Relaxed structures: Na3CuO2

One point defect at a time was put into Na3CuO2: Na vacancy (11-fold site); Na vacancy (4-fold site); Cu vacancy. The perfect cell has 24 atoms. Its lattice was held, and the atoms relaxed.

A neutral Na vacancy (11-fold site) in Na3CuO2 (Ibam), 24-atom cell, spin-polarized, relaxed in PBEsol (VASP):
23
Lattice="-5.221 2.6379 2.9609 5.221 2.6379 2.9609 0 5.2757 -5.9219" pbc="T T T"
Cu -0.023 5.291 -3.073
O 1.276 6.578 -3.057
Na -2.703 7.915 -1.601
Na 0.059 2.779 -1.53
Na -2.525 5.276 -1.48
Na 2.437 5.276 -1.48
Na 2.765 8.309 -1.515
Na 0.059 7.772 -1.43
O 3.874 6.663 -0.071
O -3.938 4.038 -0.029
O 1.283 9.151 0.029
O 1.276 3.973 0.096
Cu -0.023 5.261 0.112
O -1.347 6.526 0.071
Na -0.218 2.638 1.48
Na 2.625 2.638 1.48
Na -2.456 4.88 1.515
Na -0.068 7.914 1.48
Na 2.518 5.274 1.601
O 4.062 3.923 2.724
O -1.159 3.991 3.198
Cu 0.094 5.317 3.18
Cu 0.094 5.235 5.703

A neutral Na vacancy (4-fold site) in Na3CuO2 (Ibam), 24-atom cell, spin-polarized, relaxed in PBEsol (VASP):
23
Lattice="-5.221 2.6379 2.9609 5.221 2.6379 2.9609 0 5.2757 -5.9219" pbc="T T T"
Cu -0.142 5.29 -3.072
O 1.156 6.579 -3.059
Na -2.822 7.916 -1.603
Na -0.06 2.779 -1.53
Na -2.644 5.276 -1.48
Na 2.317 5.276 -1.48
Na 2.646 8.308 -1.514
Na -0.06 7.773 -1.431
O 3.754 6.663 -0.071
O 1.163 9.151 0.029
O 1.156 3.973 0.098
Cu -0.142 5.261 0.111
O -1.467 6.527 0.071
Na -0.336 2.638 1.48
Na 2.508 2.638 1.48
Na -2.575 4.881 1.514
Na -0.188 7.914 1.48
Na 2.399 5.273 1.603
O 3.943 3.922 2.723
O 1.163 6.676 2.932
O -1.278 3.991 3.198
Cu -0.025 5.317 3.179
Cu -0.025 5.235 5.703

A neutral Cu vacancy in Na3CuO2 (Ibam), 24-atom cell, spin-polarized, relaxed in PBEsol (VASP):
{"group": "P-1", "cell": {"a": 6.556, "b": 6.556, "c": 7.931, "alpha": 93.99, "beta": 93.99, "gamma": 105.56}, "sites": [["Cu", "1h", 0.5, 0.5, 0.5], ["Cu", "2i", 0.2445, 0.2635, 0.7397], ["Na", "2i", 0.123, 0.6549, 0.1225], ["Na", "2i", 0.1339, 0.6248, 0.6242], ["Na", "2i", 0.1344, 0.1147, 0.3639], ["Na", "2i", 0.3387, 0.912, 0.884], ["Na", "2i", 0.3796, 0.357, 0.1233], ["Na", "2i", 0.4029, 0.8567, 0.3814], ["O", "2i", 0.2339, 0.0095, 0.625], ["O", "2i", 0.2409, 0.4994, 0.8739], ["O", "2i", 0.2495, 0.4952, 0.3772], ["O", "2i", 0.3073, 0.0018, 0.1558]]}
